Relaxed structures: In2BiSe

In In2BiSe, every Se atom was replaced by S or Te. Each began in the structure of In2BiSe, and the atoms and the lattice relaxed within its symmetry.

In2BiSe (P4/mmm), relaxed in PBEsol (our DFT code):
{"group": "P4/mmm", "cell": {"a": 4.27, "c": 5.978}, "sites": [["Bi", "1b", 0, 0, 0.5], ["In", "1a", 0, 0, 0], ["In", "1d", 0.5, 0.5, 0.5], ["Se", "1c", 0.5, 0.5, 0]]}

In2BiSe (P4/mmm), relaxed in GAM (VASP):
{"group": "P4/mmm", "cell": {"a": 4.513, "c": 6.327}, "sites": [["Bi", "1b", 0, 0, 0.5], ["In", "1a", 0, 0, 0], ["In", "1d", 0.5, 0.5, 0.5], ["Se", "1c", 0.5, 0.5, 0]]}

In2BiSe (P4/mmm), relaxed in optB86b-vdW (VASP):
{"group": "P4/mmm", "cell": {"a": 4.314, "c": 6.05}, "sites": [["Bi", "1b", 0, 0, 0.5], ["In", "1a", 0, 0, 0], ["In", "1d", 0.5, 0.5, 0.5], ["Se", "1c", 0.5, 0.5, 0]]}

In2BiSe (P4/mmm), relaxed in r2SCAN+SOC (our DFT code):
{"group": "P4/mmm", "cell": {"a": 4.319, "c": 6.042}, "sites": [["Bi", "1b", 0, 0, 0.5], ["In", "1a", 0, 0, 0], ["In", "1d", 0.5, 0.5, 0.5], ["Se", "1c", 0.5, 0.5, 0]]}

In2BiSe (P4/mmm), relaxed in HSE06 (our DFT code):
{"group": "P4/mmm", "cell": {"a": 4.29, "c": 6.04}, "sites": [["Bi", "1b", 0, 0, 0.5], ["In", "1a", 0, 0, 0], ["In", "1d", 0.5, 0.5, 0.5], ["Se", "1c", 0.5, 0.5, 0]]}

In2BiSe (P4/mmm), relaxed in HISS (our DFT code):
{"group": "P4/mmm", "cell": {"a": 4.271, "c": 6.012}, "sites": [["Bi", "1b", 0, 0, 0.5], ["In", "1a", 0, 0, 0], ["In", "1d", 0.5, 0.5, 0.5], ["Se", "1c", 0.5, 0.5, 0]]}

In2BiS (P4/mmm), unstable to distortion according to a learned potential, relaxed in PBEsol (our DFT code):
{"group": "P4/mmm", "cell": {"a": 4.208, "c": 5.898}, "sites": [["Bi", "1b", 0, 0, 0.5], ["In", "1a", 0, 0, 0], ["In", "1d", 0.5, 0.5, 0.5], ["S", "1c", 0.5, 0.5, 0]]}

In2BiS (P4/mmm), unstable to distortion according to a learned potential, relaxed in GAM (VASP):
{"group": "P4/mmm", "cell": {"a": 4.432, "c": 6.192}, "sites": [["Bi", "1b", 0, 0, 0.5], ["In", "1a", 0, 0, 0], ["In", "1d", 0.5, 0.5, 0.5], ["S", "1c", 0.5, 0.5, 0]]}

In2BiS (P4/mmm), unstable to distortion according to a learned potential, relaxed in optB86b-vdW (VASP):
{"group": "P4/mmm", "cell": {"a": 4.252, "c": 5.961}, "sites": [["Bi", "1b", 0, 0, 0.5], ["In", "1a", 0, 0, 0], ["In", "1d", 0.5, 0.5, 0.5], ["S", "1c", 0.5, 0.5, 0]]}

In2BiS (P4/mmm), unstable to distortion according to a learned potential, relaxed in r2SCAN+SOC (our DFT code):
{"group": "P4/mmm", "cell": {"a": 4.254, "c": 5.953}, "sites": [["Bi", "1b", 0, 0, 0.5], ["In", "1a", 0, 0, 0], ["In", "1d", 0.5, 0.5, 0.5], ["S", "1c", 0.5, 0.5, 0]]}

In2BiS (P4/mmm), unstable to distortion according to a learned potential, relaxed in HSE06 (our DFT code):
{"group": "P4/mmm", "cell": {"a": 4.226, "c": 5.959}, "sites": [["Bi", "1b", 0, 0, 0.5], ["In", "1a", 0, 0, 0], ["In", "1d", 0.5, 0.5, 0.5], ["S", "1c", 0.5, 0.5, 0]]}

In2BiS (P4/mmm), unstable to distortion according to a learned potential, relaxed in HISS (our DFT code):
{"group": "P4/mmm", "cell": {"a": 4.206, "c": 5.929}, "sites": [["Bi", "1b", 0, 0, 0.5], ["In", "1a", 0, 0, 0], ["In", "1d", 0.5, 0.5, 0.5], ["S", "1c", 0.5, 0.5, 0]]}

In2BiTe (P4/mmm), relaxed in PBEsol (our DFT code):
{"group": "P4/mmm", "cell": {"a": 4.375, "c": 6.157}, "sites": [["Bi", "1b", 0, 0, 0.5], ["In", "1a", 0, 0, 0], ["In", "1d", 0.5, 0.5, 0.5], ["Te", "1c", 0.5, 0.5, 0]]}

In2BiTe (P4/mmm), relaxed in GAM (VASP):
{"group": "P4/mmm", "cell": {"a": 4.646, "c": 6.515}, "sites": [["Bi", "1b", 0, 0, 0.5], ["In", "1a", 0, 0, 0], ["In", "1d", 0.5, 0.5, 0.5], ["Te", "1c", 0.5, 0.5, 0]]}

In2BiTe (P4/mmm), relaxed in optB86b-vdW (VASP):
{"group": "P4/mmm", "cell": {"a": 4.425, "c": 6.224}, "sites": [["Bi", "1b", 0, 0, 0.5], ["In", "1a", 0, 0, 0], ["In", "1d", 0.5, 0.5, 0.5], ["Te", "1c", 0.5, 0.5, 0]]}

In2BiTe (P4/mmm), relaxed in r2SCAN+SOC (our DFT code):
{"group": "P4/mmm", "cell": {"a": 4.445, "c": 6.218}, "sites": [["Bi", "1b", 0, 0, 0.5], ["In", "1a", 0, 0, 0], ["In", "1d", 0.5, 0.5, 0.5], ["Te", "1c", 0.5, 0.5, 0]]}

In2BiTe (P4/mmm), relaxed in HSE06 (our DFT code):
{"group": "P4/mmm", "cell": {"a": 4.403, "c": 6.209}, "sites": [["Bi", "1b", 0, 0, 0.5], ["In", "1a", 0, 0, 0], ["In", "1d", 0.5, 0.5, 0.5], ["Te", "1c", 0.5, 0.5, 0]]}

In2BiTe (P4/mmm), relaxed in HISS (our DFT code):
{"group": "P4/mmm", "cell": {"a": 4.386, "c": 6.184}, "sites": [["Bi", "1b", 0, 0, 0.5], ["In", "1a", 0, 0, 0], ["In", "1d", 0.5, 0.5, 0.5], ["Te", "1c", 0.5, 0.5, 0]]}

In2BiTe (P4/mmm), held on the lattice of In2BiSe, relaxed in r2SCAN (our DFT code):
{"group": "P4/mmm", "cell": {"a": 4.308, "c": 6.029}, "sites": [["Bi", "1b", 0, 0, 0.5], ["In", "1a", 0, 0, 0], ["In", "1d", 0.5, 0.5, 0.5], ["Te", "1c", 0.5, 0.5, 0]]}

In2BiTe (P4/mmm), held on the lattice of In2BiSe, relaxed in PBEsol (our DFT code):
{"group": "P4/mmm", "cell": {"a": 4.27, "c": 5.979}, "sites": [["Bi", "1b", 0, 0, 0.5], ["In", "1a", 0, 0, 0], ["In", "1d", 0.5, 0.5, 0.5], ["Te", "1c", 0.5, 0.5, 0]]}

In2BiTe (P4/mmm), held on the lattice of In2BiSe, relaxed in GAM (VASP):
{"group": "P4/mmm", "cell": {"a": 4.513, "c": 6.327}, "sites": [["Bi", "1b", 0, 0, 0.5], ["In", "1a", 0, 0, 0], ["In", "1d", 0.5, 0.5, 0.5], ["Te", "1c", 0.5, 0.5, 0]]}

In2BiTe (P4/mmm), held on the lattice of In2BiSe, relaxed in optB86b-vdW (VASP):
{"group": "P4/mmm", "cell": {"a": 4.315, "c": 6.05}, "sites": [["Bi", "1b", 0, 0, 0.5], ["In", "1a", 0, 0, 0], ["In", "1d", 0.5, 0.5, 0.5], ["Te", "1c", 0.5, 0.5, 0]]}

In2BiTe (P4/mmm), held on the lattice of In2BiSe, relaxed in r2SCAN+SOC (our DFT code):
{"group": "P4/mmm", "cell": {"a": 4.319, "c": 6.042}, "sites": [["Bi", "1b", 0, 0, 0.5], ["In", "1a", 0, 0, 0], ["In", "1d", 0.5, 0.5, 0.5], ["Te", "1c", 0.5, 0.5, 0]]}

In2BiTe (P4/mmm), held on the lattice of In2BiSe, relaxed in HSE06 (our DFT code):
{"group": "P4/mmm", "cell": {"a": 4.291, "c": 6.039}, "sites": [["Bi", "1b", 0, 0, 0.5], ["In", "1a", 0, 0, 0], ["In", "1d", 0.5, 0.5, 0.5], ["Te", "1c", 0.5, 0.5, 0]]}

In2BiTe (P4/mmm), held on the lattice of In2BiSe, relaxed in HISS (our DFT code):
{"group": "P4/mmm", "cell": {"a": 4.271, "c": 6.012}, "sites": [["Bi", "1b", 0, 0, 0.5], ["In", "1a", 0, 0, 0], ["In", "1d", 0.5, 0.5, 0.5], ["Te", "1c", 0.5, 0.5, 0]]}
